Relaxed structures: Ag3Cu3Sn2

Shear strain was applied to Ag3Cu3Sn2 between [010] and [100]. The strain is the decrease of the right angle between them, in hundredths of a radian. Indices refer to the conventional cell of the ordered crystal (Pmm2). Only the atoms relaxed in the strained cells.

Ag3Cu3Sn2 (Pmm2), +0.75% shear strain between [010] and [100], relaxed in PBE (GPAW):
{"group": "P2", "cell": {"a": 4.56, "b": 5.066, "c": 5.938, "beta": 90.43}, "sites": [["Ag", "1b", 0, 0.3134, 0.5], ["Ag", "2e", 0.0006, 0.8406, 0.7573], ["Cu", "1c", 0.5, 0.6705, 0], ["Cu", "2e", 0.4998, 0.1616, 0.2287], ["Sn", "1a", 0, 0.34, 0], ["Sn", "1d", 0.5, 0.6719, 0.5]]}

Ag3Cu3Sn2 (Pmm2), +1.5% shear strain between [010] and [100], relaxed in PBE (GPAW):
{"group": "P2", "cell": {"a": 4.56, "b": 5.066, "c": 5.938, "beta": 90.86}, "sites": [["Ag", "1b", 0, 0.3134, 0.5], ["Ag", "2e", 0.0013, 0.8406, 0.7573], ["Cu", "1c", 0.5, 0.6705, 0], ["Cu", "2e", 0.4995, 0.1615, 0.2287], ["Sn", "1a", 0, 0.34, 0], ["Sn", "1d", 0.5, 0.6719, 0.5]]}

Ag3Cu3Sn2 (Pmm2), +2.25% shear strain between [010] and [100], relaxed in PBE (GPAW):
{"group": "P2", "cell": {"a": 4.56, "b": 5.066, "c": 5.938, "beta": 91.29}, "sites": [["Ag", "1b", 0, 0.3135, 0.5], ["Ag", "2e", 0.002, 0.8408, 0.7573], ["Cu", "1c", 0.5, 0.6702, 0], ["Cu", "2e", 0.4993, 0.1614, 0.2287], ["Sn", "1a", 0, 0.3402, 0], ["Sn", "1d", 0.5, 0.6718, 0.5]]}
